Sr2ZrPbO6 (Pmm2)

This crystal was modelled from Sr2ZrTiO6 (Pmm2; itself made from BaTiO3 by substitution) by replacing Ti by Pb.

Quantum ESPRESSO relaxed the cell in PBEsol, with GBRV 1.5 ultrasoft PBEsol pseudopotentials, cutoffs of 45 Ry for the orbitals and 360 Ry for the density, and Gaussian smearing of 0.02 eV. That geometry also served for the hybrid HSE06 (VASP). A copy was also relaxed with the machine-learned potential SevenNet-0+D3(BJ).

Computing times, on virtual CPUs of a shared server
Method | k-points | One run
PBEsol (Quantum ESPRESSO) | 6×3×6 | 1.7 min on 4 CPUs
HSE06 (VASP) | 3×2×3 | not given
SevenNet-0+D3(BJ) | n/a | under 1 s on 1 CPU
One run is the wall time to compute the 10-atom cell from scratch, at fixed geometry with those k-points, plus any analysis of its bands, orbitals and charges, which differs between methods.

A machine-learned potential finds that this structure, once disturbed, distorts and gains at least 78 meV per atom. The HSE06 k-mesh misses a band edge, which was reached by a step of 0.19 eV along the PBEsol bands. Spin-orbit coupling is left out of the properties listed below, though the crystal holds Pb.

data_Sr2ZrPbO6
_symmetry_space_group_name_H-M 'Pmm2'
_symmetry_Int_Tables_number 25
_cell_length_a 4.148
_cell_length_b 8.31
_cell_length_c 4.259
_cell_angle_alpha 90
_cell_angle_beta 90
_cell_angle_gamma 90
loop_
_atom_site_label
_atom_site_fract_x
_atom_site_fract_y
_atom_site_fract_z
O1 0.5 0 0.964
O2 0 0.2444 0.9616
O3 0 0 0.4341
O4 0.5 0.5 0.9959
O5 0 0.5 0.4303
Pb1 0 0.5 0.9168
Sr1 0.5 0.2462 0.3546
Zr1 0 0 0.9065

At 0 K, SevenNet-0+D3(BJ) finds it unstable, with imaginary vibration at the zone centre (down to 44i cm⁻¹).

Property | Method and value
Band gap (eV) | PBEsol gives 1.03, HSE06 gives 2.31
Formation energy (eV/atom) | PBEsol gives −2.530, SevenNet-0+D3(BJ) gives −2.530
Volume per atom (Å³) | PBEsol gives 14.68, SevenNet-0+D3(BJ) gives 15.08

In PBEsol the gap is indirect; the valence edge is mainly O p; the conduction edge is mainly O p and Pb s. TASK in the program GPAW has no result, as it didn't converge within the allowed steps.